Computed properties of Au2In2Bi (P3m1)

This crystal was derived from Ni2In2Bi (P3m1; itself made from Ni2In3 by substitution) by replacing Ni by Au.

Method
PBE: plane-wave DFT (VASP), gave the structure
PET-OMat-S: machine-learned potential, relaxed for itself
r2SCAN: meta-GGA DFT (VASP), relaxed for itself

Computing times, on virtual CPUs of a shared server
Method | k-points | One run
PBE (VASP) | 9×9×3 | 2.8 min on 4 CPUs
r2SCAN (VASP) | 9×9×3 | 4.4 min on 16 CPUs
PET-OMat-S | n/a | 1.1 s on 1 CPU
One run is the wall time to compute the 10-atom cell from scratch, at fixed geometry with those k-points, plus any analysis of its bands, orbitals and charges, which differs between methods.

The density of states is a broadened average over interpolated bands, and can be 20% or more from the value at the Fermi level itself.

Structure
The crystal is trigonal (P3m1). Its primitive cell in extended XYZ format, in Å:
10
Lattice="4.6765 0 0 -2.3382 4.05 0 0 0 13.5721" pbc="T T T"
Au 2.338 1.35 5.401
Au 0 2.7 1.683
Au 2.338 1.35 12.095
Au 0 2.7 8.014
In 2.338 1.35 2.453
In 0 2.7 4.581
In 2.338 1.35 8.945
In 0 0 6.727
Bi 0 0 0.091
Bi 0 2.7 11.085

Stability
At 0 K, PET-OMat-S finds a vibration that is very soft or unstable.

Properties
Property | PBE | PET-OMat-S | r2SCAN
Formation energy (eV/atom) | −0.124 | −0.125 | n/a
Volume per atom (Å³) | 25.70 | 25.83 | 24.87
Bulk modulus (GPa) | n/a | 47 | n/a
Density of states at E_F (states/eV per atom) | 0.42 | n/a | 0.40

It has no band gap in PBE.